Relaxed structures: BaCaSi4

Films of BaCaSi4 with (110) faces were cut to different thicknesses. Each has the bulk's composition, and bare surfaces. Indices refer to the conventional cell of the ordered crystal (C2221). On the cubic axes of the simpler crystal in which Ca and Ba aren't told apart, (110) is of the type {100}. The in-plane lattice was held at the bulk's, and all atoms relaxed.

The (110) surface of BaCaSi4 (C2221), 6.5 Å film, relaxed in PBEsol (GPAW):
12
Lattice="6.5063 0 0 0 6.523 0 0 0 18.4209" pbc="T T F"
Ba 5.69 3.149 6.634
Si 4.071 0.093 6.964
Si 2.799 2.059 7.295
Si 6.184 6.37 8.011
Ca 2.212 4.744 8.516
Si 1.154 1.522 8.907
Si 5.215 4.784 9.514
Ca 4.157 1.483 9.905
Si 0.185 3.108 10.41
Si 3.57 5.321 11.126
Si 2.298 3.355 11.457
Ba 0.679 6.411 11.787

The (110) surface of BaCaSi4 (C2221), 13.0 Å film, relaxed in PBEsol (GPAW):
24
Lattice="6.5063 0 0 0 6.523 0 0 0 24.9258" pbc="T T F"
Ba 5.667 3.044 6.755
Si 2.504 2.372 6.901
Si 3.613 0.353 7.285
Si 5.822 6.384 8.09
Si 1.291 1.233 8.621
Ca 2.231 4.752 8.681
Si 5.26 4.558 9.598
Ca 3.914 1.661 10.108
Si 0.394 2.875 10.238
Si 3.686 5.174 11.305
Ba 0.644 6.482 11.617
Si 2.055 3.513 11.915
Si 4.177 0.251 13.011
Ba 5.588 3.22 13.309
Si 2.546 1.912 13.621
Si 5.838 6.137 14.687
Ca 2.318 4.923 14.817
Si 0.972 1.296 15.328
Ca 4.001 1.49 16.245
Si 4.941 4.495 16.305
Si 0.41 3.122 16.836
Si 2.62 3.614 17.641
Si 3.728 5.633 18.025
Ba 0.565 6.306 18.171

The (110) surface of BaCaSi4 (C2221), 19.5 Å film, relaxed in PBEsol (GPAW):
36
Lattice="6.5063 0 0 0 6.523 0 0 0 31.4306" pbc="T T F"
Ba 5.65 3.054 6.75
Si 2.48 2.387 6.889
Si 3.588 0.374 7.293
Si 5.805 6.403 8.085
Si 1.278 1.242 8.619
Ca 2.21 4.763 8.679
Si 5.258 4.569 9.588
Ca 3.909 1.667 10.115
Si 0.392 2.88 10.246
Si 3.677 5.184 11.273
Ba 0.652 6.497 11.654
Si 2.054 3.538 11.92
Si 4.145 0.232 13.007
Ba 5.563 3.231 13.304
Si 2.6 1.95 13.619
Si 5.779 6.231 14.686
Ca 2.275 4.874 14.916
Si 1.007 1.263 15.217
Si 5.088 4.525 16.214
Ca 3.82 1.613 16.514
Si 0.316 2.97 16.744
Si 3.496 5.211 17.811
Ba 0.533 6.492 18.127
Si 1.95 3.493 18.424
Si 4.041 0.276 19.511
Ba 5.443 3.236 19.777
Si 2.418 1.922 20.157
Si 5.703 6.142 21.185
Ca 2.186 4.929 21.316
Si 0.837 1.307 21.842
Ca 3.885 1.501 22.752
Si 4.817 4.504 22.812
Si 0.29 3.141 23.346
Si 2.507 3.636 24.138
Si 3.615 5.648 24.542
Ba 0.445 6.316 24.681
